Computed properties of CaAg2Sn (P4/mmm)

This crystal was built from CaPd2Sn (P4/mmm) by replacing Pd by Ag.

Method
We optimised the atoms and lattice with plane-wave r2SCAN in our DFT code, keeping the symmetry. For comparison we relaxed it with the hybrid HSE06 (our DFT code).

Computing times, on virtual CPUs of a shared AMD EPYC server
Method | k-points | One run
r2SCAN (our DFT code) | 8×8×11 | 38 s on 1 CPU
r2SCAN+SOC (our DFT code) | 8×8×11 | 53 s on 1 CPU
HSE06 (our DFT code) | 7×7×9 | 33 s on 4 CPUs
One run is the wall time to compute the 4-atom cell from scratch, at fixed geometry with those k-points, plus any analysis of its bands, orbitals and charges, which differs between methods.

The cell's proportions changed by 25% as it relaxed. A machine-learned potential finds that this structure, once disturbed, distorts and gains at least 38 meV per atom. The plasma energy is the unscreened one, from the bands' slopes on the Fermi surface, which was sampled on a fine grid of its own, and not on the k-mesh. It is not the plasmon's energy, which is shifted by transitions between bands. Among metals that have been measured, Drude fits to optical data mostly come within 10% of such values for simple and noble metals. They are up to about 40% lower for transition metals and their compounds, and lower still for strongly correlated ones. The mean over directions is a root mean square. The product ρλ of resistivity and mean free path follows from the Fermi surface alone, which was sampled on a fine grid of its own, and not on the k-mesh. It assumes one mean free path λ for all electrons, and gives neither ρ nor λ by itself. The smaller it is, the less resistivity a thin film's or wire's surfaces add. As a guide to real films it is rough: among metals that have been measured, fits to resistivity against thickness match it for some, and are larger for most, at times tenfold. The mean over directions is a harmonic one, and can be far from the value in any one direction: here the values in the basal plane and along c differ by a factor of up to 2.0. HSE06 tends to make a metal's bands too wide and its moments too large, so a GGA is often nearer to measurement.

Structure
{"space_group": "P4/mmm (No. 123)", "abc_angstrom": [4.595, 4.595, 4.204], "angles": [90, 90, 90], "sites": [["Ca", "1a", 0, 0, 0], ["Ag", "2e", 0, 0.5, 0.5], ["Sn", "1c", 0.5, 0.5, 0]]}

Stability
At 0 K, PBEsol in our DFT code finds no imaginary vibration at the zone centre, though the machine-learned potential PET-OMat-S finds it unstable, with imaginary vibration in a supercell of 64 atoms (down to 59i cm⁻¹).

Properties
Formation energy (eV/atom): r2SCAN gives −0.227, HSE06 gives −0.222
Volume per atom (Å³): r2SCAN gives 22.19, HSE06 gives 22.76
Drude plasma energy (mean over directions), in eV: r2SCAN gives 7.05
Resistivity times mean free path, ρλ (mean over directions), in 10⁻¹⁶ Ω m²: r2SCAN gives 10.5

It has no band gap in r2SCAN. It has none in HSE06 either. LDA in the program VASP disagrees on the volume per atom, giving 20.52 Å³.